Relaxed structures: BaPbTi2O6

One point defect at a time was put into BaPbTi2O6: O vacancy (site 3 of 3); Ti vacancy. The perfect cell has 30 atoms. Its lattice was held, and the atoms relaxed.

A neutral O vacancy (site 3 of 3) in BaPbTi2O6 (Imm2), 30-atom cell, relaxed in PBE:
{"group": "Imm2", "cell": {"a": 7.868, "b": 17.257, "c": 5.866}, "sites": [["Ba", "2b", 0, 0.5, 0.5128], ["Ba", "4d", 0, 0.1698, 0.5132], ["O", "2a", 0, 0, 0.4591], ["O", "4d", 0, 0.161, 0.9797], ["O", "4d", 0, 0.3335, 0.4675], ["O", "8e", 0.2396, 0.4193, 0.2224], ["O", "8e", 0.2468, 0.2472, 0.229], ["O", "8e", 0.2497, 0.4163, 0.7302], ["Pb", "2a", 0, 0, 0.0404], ["Pb", "4d", 0, 0.341, 0.044], ["Ti", "4c", 0.2413, 0, 0.5212], ["Ti", "8e", 0.2479, 0.1665, 0.0286]]}

A neutral Ti vacancy in BaPbTi2O6 (Imm2), 30-atom cell, relaxed in PBE:
29
Lattice="0 0 5.8657 7.868 0 0 -3.934 8.6283 2.9328" pbc="T T T"
O 1.848 1.481 1.53
O 6.133 1.607 1.53
O 4.05 5.778 2.417
O 3.933 0.272 2.737
Pb 3.64 3.612 2.665
Ti 5.736 0.106 2.875
Pb 3.625 8.254 2.853
Ba -0.006 2.936 3.013
Ti 1.918 0.082 3.075
O -0.164 5.655 3.062
Ti -2.006 5.823 3.093
Ba -0.016 8.539 3.062
O 0.079 0.004 3.187
O 5.464 4.141 3.958
O 2.365 3.834 4.296
O -2.17 7.168 4.286
O 2.073 7.546 4.447
O 2.088 1.232 4.53
O 5.795 1.417 4.589
O 0.042 2.737 5.606
Ba 3.746 5.793 5.696
Ti 1.828 2.607 5.88
Ti 5.968 2.69 5.947
O 4.024 2.985 6.49
O -1.544 4.451 6.806
Pb 0.181 5.762 6.788
O 1.761 4.262 6.976
O -1.591 7.151 7.131
O 1.689 7.265 7.107
